Relaxed structures: LaYAgZn

In LaYAgZn, every Ag atom was replaced by Cu, Pd or Au. Each began in the structure of LaYAgZn, and the atoms and the lattice relaxed within its symmetry.

LaYAgZn (F-43m), relaxed in SOGGA (VASP):
{"group": "F-43m", "cell": {"a": 7.279}, "sites": [["Ag", "4c", 0.25, 0.25, 0.25], ["La", "4a", 0, 0, 0], ["Y", "4b", 0, 0, 0.5], ["Zn", "4d", 0.25, 0.25, 0.75]]}

LaYAgZn (F-43m), relaxed in LDA (GPAW):
{"group": "F-43m", "cell": {"a": 7.212}, "sites": [["Ag", "4c", 0.25, 0.25, 0.25], ["La", "4a", 0, 0, 0], ["Y", "4b", 0, 0, 0.5], ["Zn", "4d", 0.25, 0.25, 0.75]]}

LaYAgZn (F-43m), relaxed in AM05 (SIESTA):
{"group": "F-43m", "cell": {"a": 7.288}, "sites": [["Ag", "4c", 0.25, 0.25, 0.25], ["La", "4a", 0, 0, 0], ["Y", "4b", 0, 0, 0.5], ["Zn", "4d", 0.25, 0.25, 0.75]]}

LaYCuZn (F-43m), relaxed in SOGGA (VASP):
{"group": "F-43m", "cell": {"a": 7.114}, "sites": [["Cu", "4c", 0.25, 0.25, 0.25], ["La", "4a", 0, 0, 0], ["Y", "4b", 0, 0, 0.5], ["Zn", "4d", 0.25, 0.25, 0.75]]}

LaYCuZn (F-43m), relaxed in LDA (GPAW):
{"group": "F-43m", "cell": {"a": 7.046}, "sites": [["Cu", "4c", 0.25, 0.25, 0.25], ["La", "4a", 0, 0, 0], ["Y", "4b", 0, 0, 0.5], ["Zn", "4d", 0.25, 0.25, 0.75]]}

LaYCuZn (F-43m), relaxed in HSE06 (our DFT code):
{"group": "F-43m", "cell": {"a": 7.295}, "sites": [["Cu", "4c", 0.25, 0.25, 0.25], ["La", "4a", 0, 0, 0], ["Y", "4b", 0, 0, 0.5], ["Zn", "4d", 0.25, 0.25, 0.75]]}

LaYCuZn (F-43m), relaxed in AM05 (SIESTA):
{"group": "F-43m", "cell": {"a": 7.108}, "sites": [["Cu", "4c", 0.25, 0.25, 0.25], ["La", "4a", 0, 0, 0], ["Y", "4b", 0, 0, 0.5], ["Zn", "4d", 0.25, 0.25, 0.75]]}

LaYPdZn (F-43m), unstable to distortion according to a learned potential, relaxed in SOGGA (VASP):
{"group": "F-43m", "cell": {"a": 7.134}, "sites": [["La", "4a", 0, 0, 0], ["Pd", "4c", 0.25, 0.25, 0.25], ["Y", "4b", 0, 0, 0.5], ["Zn", "4d", 0.25, 0.25, 0.75]]}

LaYPdZn (F-43m), unstable to distortion according to a learned potential, relaxed in LDA (GPAW):
{"group": "F-43m", "cell": {"a": 7.081}, "sites": [["La", "4a", 0, 0, 0], ["Pd", "4c", 0.25, 0.25, 0.25], ["Y", "4b", 0, 0, 0.5], ["Zn", "4d", 0.25, 0.25, 0.75]]}

LaYPdZn (F-43m), unstable to distortion according to a learned potential, relaxed in r2SCAN (our DFT code):
{"group": "F-43m", "cell": {"a": 7.255}, "sites": [["La", "4a", 0, 0, 0], ["Pd", "4c", 0.25, 0.25, 0.25], ["Y", "4b", 0, 0, 0.5], ["Zn", "4d", 0.25, 0.25, 0.75]]}

LaYPdZn (F-43m), unstable to distortion according to a learned potential, relaxed in HSE06 (our DFT code):
{"group": "F-43m", "cell": {"a": 7.29}, "sites": [["La", "4a", 0, 0, 0], ["Pd", "4c", 0.25, 0.25, 0.25], ["Y", "4b", 0, 0, 0.5], ["Zn", "4d", 0.25, 0.25, 0.75]]}

LaYPdZn (F-43m), unstable to distortion according to a learned potential, relaxed in AM05 (SIESTA):
{"group": "F-43m", "cell": {"a": 7.139}, "sites": [["La", "4a", 0, 0, 0], ["Pd", "4c", 0.25, 0.25, 0.25], ["Y", "4b", 0, 0, 0.5], ["Zn", "4d", 0.25, 0.25, 0.75]]}

LaYAuZn (F-43m), relaxed in SOGGA (VASP):
{"group": "F-43m", "cell": {"a": 7.239}, "sites": [["Au", "4c", 0.25, 0.25, 0.25], ["La", "4a", 0, 0, 0], ["Y", "4b", 0, 0, 0.5], ["Zn", "4d", 0.25, 0.25, 0.75]]}

LaYAuZn (F-43m), relaxed in LDA (GPAW):
{"group": "F-43m", "cell": {"a": 7.19}, "sites": [["Au", "4c", 0.25, 0.25, 0.25], ["La", "4a", 0, 0, 0], ["Y", "4b", 0, 0, 0.5], ["Zn", "4d", 0.25, 0.25, 0.75]]}

LaYAuZn (F-43m), relaxed in AM05 (SIESTA):
{"group": "F-43m", "cell": {"a": 7.227}, "sites": [["Au", "4c", 0.25, 0.25, 0.25], ["La", "4a", 0, 0, 0], ["Y", "4b", 0, 0, 0.5], ["Zn", "4d", 0.25, 0.25, 0.75]]}

LaYCuZn (F-43m), held on the lattice of LaYAgZn, relaxed in PBEsol (our DFT code):
{"group": "F-43m", "cell": {"a": 7.305}, "sites": [["Cu", "4c", 0.25, 0.25, 0.25], ["La", "4a", 0, 0, 0], ["Y", "4b", 0, 0, 0.5], ["Zn", "4d", 0.25, 0.25, 0.75]]}

LaYCuZn (F-43m), held on the lattice of LaYAgZn, relaxed in SOGGA (VASP):
{"group": "F-43m", "cell": {"a": 7.279}, "sites": [["Cu", "4c", 0.25, 0.25, 0.25], ["La", "4a", 0, 0, 0], ["Y", "4b", 0, 0, 0.5], ["Zn", "4d", 0.25, 0.25, 0.75]]}

LaYCuZn (F-43m), held on the lattice of LaYAgZn, relaxed in LDA (GPAW):
{"group": "F-43m", "cell": {"a": 7.213}, "sites": [["Cu", "4c", 0.25, 0.25, 0.25], ["La", "4a", 0, 0, 0], ["Y", "4b", 0, 0, 0.5], ["Zn", "4d", 0.25, 0.25, 0.75]]}

LaYCuZn (F-43m), held on the lattice of LaYAgZn, relaxed in HSE06 (our DFT code):
{"group": "F-43m", "cell": {"a": 7.453}, "sites": [["Cu", "4c", 0.25, 0.25, 0.25], ["La", "4a", 0, 0, 0], ["Y", "4b", 0, 0, 0.5], ["Zn", "4d", 0.25, 0.25, 0.75]]}

LaYCuZn (F-43m), held on the lattice of LaYAgZn, relaxed in AM05 (SIESTA):
{"group": "F-43m", "cell": {"a": 7.288}, "sites": [["Cu", "4c", 0.25, 0.25, 0.25], ["La", "4a", 0, 0, 0], ["Y", "4b", 0, 0, 0.5], ["Zn", "4d", 0.25, 0.25, 0.75]]}
